Relaxed structures: Ni7AuIn4

In Ni7AuIn4, every Ni atom was replaced by Co or Cu. Each began in the structure of Ni7AuIn4, and the atoms and the lattice relaxed within its symmetry.

Co7AuIn4 (P2/m), spin-polarized, relaxed in PBEsol:
{"group": "P2/m", "cell": {"a": 5.278, "b": 4.216, "c": 7.456, "beta": 91.87}, "sites": [["Au", "1a", 0, 0, 0], ["Co", "1d", 0.5, 0, 0], ["Co", "1f", 0, 0.5, 0.5], ["Co", "1h", 0.5, 0.5, 0.5], ["Co", "2m", 0.1442, 0, 0.3453], ["Co", "2n", 0.1698, 0.5, 0.8131], ["In", "2m", 0.338, 0, 0.6642], ["In", "2n", 0.3156, 0.5, 0.1655]]}

Cu7AuIn4 (P2/m), unstable to distortion according to a learned potential, relaxed in PBEsol:
{"group": "P2/m", "cell": {"a": 5.395, "b": 4.346, "c": 7.664, "beta": 90.62}, "sites": [["Au", "1a", 0, 0, 0], ["Cu", "1d", 0.5, 0, 0], ["Cu", "1f", 0, 0.5, 0.5], ["Cu", "1h", 0.5, 0.5, 0.5], ["Cu", "2m", 0.1577, 0, 0.3488], ["Cu", "2n", 0.1991, 0.5, 0.8288], ["In", "2m", 0.3249, 0, 0.666], ["In", "2n", 0.2933, 0.5, 0.1728]]}

Cu7AuIn4 (P2/m), held on the lattice of Ni7AuIn4, relaxed in r2SCAN:
{"group": "P2/m", "cell": {"a": 5.288, "b": 4.233, "c": 7.528, "beta": 91.93}, "sites": [["Au", "1a", 0, 0, 0], ["Cu", "1d", 0.5, 0, 0], ["Cu", "1f", 0, 0.5, 0.5], ["Cu", "1h", 0.5, 0.5, 0.5], ["Cu", "2m", 0.1587, 0, 0.3447], ["Cu", "2n", 0.1898, 0.5, 0.8251], ["In", "2m", 0.3252, 0, 0.6639], ["In", "2n", 0.302, 0.5, 0.17]]}

Cu7AuIn4 (P2/m), held on the lattice of Ni7AuIn4, relaxed in PBEsol:
{"group": "P2/m", "cell": {"a": 5.264, "b": 4.219, "c": 7.489, "beta": 91.8}, "sites": [["Au", "1a", 0, 0, 0], ["Cu", "1d", 0.5, 0, 0], ["Cu", "1f", 0, 0.5, 0.5], ["Cu", "1h", 0.5, 0.5, 0.5], ["Cu", "2m", 0.1586, 0, 0.345], ["Cu", "2n", 0.1913, 0.5, 0.8256], ["In", "2m", 0.3255, 0, 0.6643], ["In", "2n", 0.3008, 0.5, 0.1703]]}
